Crystal record: LaInN (P4/nmm)

This crystal was modelled from LaInO (P4/nmm) by replacing O by N.

We optimised the atoms and lattice with plane-wave r2SCAN in our DFT code, keeping the symmetry. For comparison we relaxed it with the hybrid HSE06 (our DFT code).

Computing times, on virtual CPUs of a shared AMD EPYC server
Method | k-points | One run
r2SCAN (our DFT code) | 9×9×5 | 30 s on 1 CPU
r2SCAN+rVV10 (our DFT code) | 9×9×5 | 24 s on 1 CPU
rMS-RPBEl (VASP) | 9×9×5 | not given
HSE06 (our DFT code) | 7×7×4 | 44 s on 4 CPUs
One run is the wall time to compute the 6-atom cell from scratch, at fixed geometry with those k-points, plus any analysis of its bands, orbitals and charges, which differs between methods.

The plasma energy is the unscreened one, from the bands' slopes on the Fermi surface, which was sampled on a fine grid of its own, and not on the k-mesh. It is not the plasmon's energy, which is shifted by transitions between bands. Among metals that have been measured, Drude fits to optical data mostly come within 10% of such values for simple and noble metals. They are up to about 40% lower for transition metals and their compounds, and lower still for strongly correlated ones. The mean over directions is a root mean square, and can be far from the value in any one direction: here the values in the basal plane and along c differ by a factor of up to 5.3. In so anisotropic a metal, the value for the direction that conducts least is rough, and can be off twofold or more. The product ρλ of resistivity and mean free path follows from the Fermi surface alone, which was sampled on a fine grid of its own, and not on the k-mesh. It assumes one mean free path λ for all electrons, and gives neither ρ nor λ by itself. The smaller it is, the less resistivity a thin film's or wire's surfaces add. As a guide to real films it is rough: among metals that have been measured, fits to resistivity against thickness match it for some, and are larger for most, at times tenfold. The mean over directions is a harmonic one, and can be far from the value in any one direction: here the values in the basal plane and along c differ by a factor of up to 9.3. HSE06 tends to make a metal's bands too wide and its moments too large, so a GGA is often nearer to measurement.

{"space_group": "P4/nmm (No. 129, origin choice 1)", "abc_angstrom": [4.242, 4.242, 8.886], "angles": [90, 90, 90], "sites": [["N", "2a", 0, 0, 0], ["In", "2c", 0, 0.5, 0.4492], ["La", "2c", 0.5, 0, 0.1203]]}

Formation energy (eV/atom): r2SCAN gives −0.780, HSE06 gives −0.618
Volume per atom (Å³): r2SCAN gives 26.65, HSE06 gives 27.09
Drude plasma energy (mean over directions), in eV: r2SCAN gives 4.13
Resistivity times mean free path, ρλ (mean over directions), in 10⁻¹⁶ Ω m²: r2SCAN gives 17.3

It has no band gap in r2SCAN, and the states at the Fermi level are mainly N p and In p. It has none in HSE06 either. The machine-learned potential MACE-MPA-0 disagrees on the volume per atom, giving 30.02 Å³. MS-B86bl in the program VASP has no result, as it failed a test of convergence.

At 0 K, PBEsol in our DFT code finds an imaginary vibration in a supercell of 108 atoms, which may only come from too few k-points.